Relaxed structures: In3GaSb4

In In3GaSb4, one Sb atom in 12 (site 1 of 2) was replaced by Se, Sn or Te. All runs used one cell of 24 atoms, in which the atoms and the lattice relaxed.

In3GaSb4 (C2), relaxed in r2SCAN:
{"group": "C2", "cell": {"a": 18.253, "b": 3.196, "c": 8.14, "beta": 116.47}, "sites": [["Ga", "2a", 0, 0.3742, 0], ["In", "2b", 0, 0.8751, 0.5], ["In", "4c", 0.2466, 0.3749, 0.7466], ["Sb", "4c", 0.1204, 0.6129, 0.3605], ["Sb", "4c", 0.1205, 0.1358, 0.8804]]}

In3GaSb4 (C2), relaxed in PBEsol:
{"group": "C2", "cell": {"a": 18.101, "b": 3.151, "c": 8.075, "beta": 116.45}, "sites": [["Ga", "2a", 0, 0.6261, 0], ["In", "2b", 0, 0.126, 0.5], ["In", "4c", 0.2457, 0.6267, 0.7457], ["Sb", "4c", 0.1205, 0.3832, 0.8815], ["Sb", "4c", 0.1206, 0.8657, 0.3596]]}

Se substituting for Sb (site 1 of 2) in In3GaSb4 (C2), 1 in 12, relaxed in r2SCAN:
24
Lattice="3.4938 0.0041 -7.2912 -0.0042 -9.6882 0.0037 -5.5625 -4.8439 -7.1669" pbc="T T T"
Sb -1.191 -6.129 -11.952
Sb -1.139 -12.568 -11.812
Sb -1.148 -9.375 -11.812
In -3.791 -11.647 -10.773
In -0.237 -6.807 -9.17
In -0.165 -10.083 -9.019
In -0.207 -3.58 -8.948
Sb -2.891 -7.638 -8.086
Sb -3.011 -4.393 -8.061
Sb -2.938 -10.819 -8.047
Ga 3.46 -5.242 -7.27
Ga 3.398 -2.454 -7.258
Ga -5.499 -12.963 -7.171
Sb 0.981 -9.053 -6.422
Sb 0.866 -6.166 -6.388
Se 0.803 -2.782 -6.351
In -1.861 -8.524 -5.423
In -1.885 -5.269 -5.419
In -1.792 -11.716 -5.337
In 1.715 -3.565 -3.728
In 1.741 -0.365 -3.681
Sb -0.94 -7.728 -2.651
Sb -0.942 -4.507 -2.638
Sb -0.893 -1.305 -2.515

Se substituting for Sb (site 1 of 2) in In3GaSb4 (C2), 1 in 12, relaxed in PBEsol:
24
Lattice="3.472 0.0021 -7.2406 -0.0023 -9.5131 0.002 -5.516 -4.7565 -7.1128" pbc="T T T"
Sb -1.16 -5.993 -11.876
Sb -1.125 -9.189 -11.755
Sb -1.121 -12.344 -11.733
In -3.759 -11.438 -10.704
In -0.239 -6.668 -9.103
In -0.194 -9.87 -8.977
In -0.196 -3.492 -8.889
Sb -2.919 -10.65 -7.974
Sb -2.885 -7.497 -8.022
Sb -2.973 -4.332 -8.002
Ga 3.447 -5.171 -7.224
Ga 3.37 -2.364 -7.212
Ga -5.468 -12.84 -7.11
Sb 0.96 -8.946 -6.379
Sb 0.875 -6.034 -6.359
Se 0.834 -2.727 -6.313
In -1.832 -8.364 -5.379
In -1.835 -5.171 -5.366
In -1.763 -11.522 -5.294
In 1.709 -3.506 -3.699
In 1.732 -0.362 -3.652
Sb -0.932 -7.585 -2.618
Sb -0.931 -4.418 -2.592
Sb -0.898 -1.244 -2.493

Sn substituting for Sb (site 1 of 2) in In3GaSb4 (C2), 1 in 12, relaxed in r2SCAN:
24
Lattice="3.5426 0.0055 -7.3242 -0.0085 -9.5808 0.003 -5.6025 -4.7934 -7.1808" pbc="T T T"
Sb -1.147 -12.423 -11.955
Sb -1.108 -6.035 -11.882
Sb -1.116 -9.217 -11.838
In -3.83 -11.603 -10.841
In -0.163 -6.808 -9.087
In -0.193 -3.585 -9.145
In -0.243 -10.033 -9.046
Sb -3.067 -10.698 -8.062
Sb -2.976 -7.517 -8.097
Sb -2.937 -4.337 -8.128
Ga 3.511 -4.84 -7.307
Ga 3.54 -2.002 -7.322
Sb 0.867 -9.125 -6.391
Sb 0.978 -5.907 -6.431
Sn 0.908 -2.716 -6.418
In -1.89 -11.601 -5.424
In -1.821 -5.196 -5.446
In -1.877 -8.372 -5.35
In 1.757 -3.6 -3.668
In 1.769 -0.461 -3.681
Sb -0.949 -4.434 -2.646
Sb -0.939 -1.233 -2.621
Sb -0.905 -7.634 -2.54
Ga -0.009 -8.697 -0.001

Sn substituting for Sb (site 1 of 2) in In3GaSb4 (C2), 1 in 12, relaxed in PBEsol:
24
Lattice="3.5336 0.0024 -7.2608 -0.0068 -9.4257 -0.0002 -5.5617 -4.7172 -7.1078" pbc="T T T"
Sb -1.095 -12.175 -11.803
Sb -1.109 -9.033 -11.771
Sb -1.105 -5.891 -11.822
In -3.79 -11.429 -10.734
In -0.208 -9.858 -9.005
In -0.193 -6.699 -9.046
In -0.204 -3.552 -9.027
Sb -2.978 -10.551 -7.991
Sb -2.953 -7.408 -8.008
Sb -2.95 -4.267 -8.02
Ga 3.52 -5.049 -7.253
Ga -5.561 -6.78 -7.107
Sb 0.91 -8.964 -6.363
Sb 0.935 -5.838 -6.37
Sn 0.928 -2.685 -6.376
In -1.824 -5.132 -5.36
In -1.82 -11.43 -5.333
In -1.845 -8.282 -5.329
In 1.748 -3.559 -3.633
In 1.761 -0.448 -3.646
Sb -0.921 -7.459 -2.563
Sb -0.938 -4.324 -2.58
Sb -0.92 -1.17 -2.545
Ga -0.007 -8.307 -0.001

Te substituting for Sb (site 1 of 2) in In3GaSb4 (C2), 1 in 12, relaxed in r2SCAN:
24
Lattice="3.5057 0.0035 -7.3276 -0.0105 -9.7375 -0.0003 -5.5937 -4.8755 -7.2089" pbc="T T T"
Sb -1.209 -9.437 -11.982
Sb -1.202 -12.65 -11.933
Sb -1.153 -6.139 -11.882
In -3.843 -11.767 -10.828
In -3.828 -8.533 -10.829
In -0.211 -10.103 -9.151
In -0.274 -6.881 -9.111
In -0.176 -3.625 -9.146
Sb -2.935 -10.917 -8.107
Sb -3.04 -7.639 -8.069
Sb -2.93 -4.414 -8.137
Ga 3.478 -5.603 -7.309
Ga -5.538 -6.46 -7.237
Sb 0.831 -9.133 -6.417
Sb 0.83 -6.22 -6.396
Te 1.016 -2.799 -6.448
In -1.856 -11.823 -5.444
In -1.952 -8.54 -5.407
In -1.867 -5.26 -5.374
In 1.74 -0.373 -3.695
Sb -0.948 -1.29 -2.676
Sb -0.952 -7.776 -2.636
Sb -0.907 -4.556 -2.545
Ga -0.005 -8.541 -0.019

Te substituting for Sb (site 1 of 2) in In3GaSb4 (C2), 1 in 12, relaxed in PBEsol:
24
Lattice="3.4841 0.0011 -7.2871 -0.0063 -9.5359 -0.0015 -5.5481 -4.7731 -7.1654" pbc="T T T"
Sb -1.181 -12.372 -11.892
Sb -1.178 -9.209 -11.913
Sb -1.141 -6.012 -11.819
In -3.81 -11.511 -10.777
In -3.788 -8.329 -10.76
In -0.215 -9.89 -9.111
In -0.267 -6.734 -9.057
In -0.204 -3.543 -9.122
Sb -2.92 -10.696 -8.059
Sb -2.915 -4.341 -8.065
Sb -2.993 -7.517 -8.002
Ga 3.461 -5.401 -7.279
Ga -5.501 -6.423 -7.188
Sb 0.863 -9.014 -6.4
Sb 0.845 -6.055 -6.371
Te 0.99 -2.772 -6.421
In -1.84 -11.577 -5.405
In -1.881 -8.383 -5.356
In -1.848 -5.18 -5.335
In 1.733 -0.357 -3.655
Sb -0.947 -7.598 -2.602
Sb -0.94 -1.253 -2.646
Sb -0.908 -4.431 -2.541
Ga 0.004 -8.361 -0.026
